Computed properties of Bi6O8Te (R-3)

Bi6O8Te was derived from Bi6O8S (R-3) by replacing S by Te.

How was it computed?
Structure relaxed by r2SCAN in the program VASP. Also run on that structure: G0W0@HSE06 (VASP). Relaxed separately: PBEsol (VASP).

Computing times, on virtual CPUs of a shared AMD EPYC server
Method | k-points | One run
r2SCAN (VASP) | 5×5×5 | 4 min on 12 CPUs
PBEsol (VASP) | 5×5×5 | 3.5 min on 4 CPUs
LAK (VASP) | 5×5×5 | 7.4 min on 4 CPUs
HSE06 (VASP) | 3×3×3 | 18 min on 16 CPUs
G0W0@HSE06 (VASP) | 2×2×2 | 69 min on 16 CPUs
evGW0@r2SCAN (VASP) | 2×2×2 | 28 min on 16 CPUs
One run is the wall time to compute the 15-atom cell from scratch, at fixed geometry with those k-points, plus any analysis of its bands, orbitals and charges, which differs between methods.

The G0W0@HSE06 gap is rough, as its basis and k-mesh aren't fully converged. Spin-orbit coupling is left out of the properties listed below, though the crystal holds Bi and Te. Optical values are for the mean permittivity over polarisations, from direct transitions, broadened by 0.1 eV or more, and lack excitons, local fields and phonons. They have a k-mesh of their own (8×8×8), which can leave them a few per cent off. For G0W0@HSE06 they come from the transitions of r2SCAN, all moved by the difference between the direct gaps, which can jump by a few tenths of an eV where that gap changes its k-point or its bands. The onset of absorption is not the band gap. In tests on known crystals, it was typically 23% too low in PBEsol and 8% too low in r2SCAN. In tests on transparent crystals, the index at 589 nm was typically 11% too high in PBEsol and 6% too high in r2SCAN.

Where are the atoms?
data_Bi6O8Te
_symmetry_space_group_name_H-M 'R-3'
_symmetry_Int_Tables_number 148
_cell_length_a 6.95
_cell_length_b 6.95
_cell_length_c 23.046
_cell_angle_alpha 90
_cell_angle_beta 90
_cell_angle_gamma 120
loop_
_atom_site_label
_atom_site_fract_x
_atom_site_fract_y
_atom_site_fract_z
O1 0 0 0.4221
O2 0.2503 0.2741 0.1366
Te1 0 0 0
Bi1 0.0138 0.3502 0.1034

Bi has 4 O at 2.11 to 2.48 and 1 Te at 3.37 Å.

What is known of its stability?
At 0 K, the machine-learned potential MACE-MPA-0 finds it unstable, with imaginary vibration at the zone centre (down to 33i cm⁻¹).

What does the calculation predict?
Property | r2SCAN | G0W0@HSE06 | PBEsol
Band gap (eV) | 2.15 | 2.97 | 1.68
Formation energy (eV/atom) | −1.170 | n/a | −1.129
Volume per atom (Å³) | 21.43 | n/a | 20.00
Onset of strong absorption (10 per μm), in eV | 2.54 | 3.35 | 2.20
Reflectance at 589 nm (%) | 24.9 | 19.6 | 34.3
Refractive index at 589 nm | 2.99 | 2.59 | 3.81

In r2SCAN the valence edge is mainly Te p and O p. The self-consistent evGW0@r2SCAN in the program VASP gives a band gap of 2.79 eV.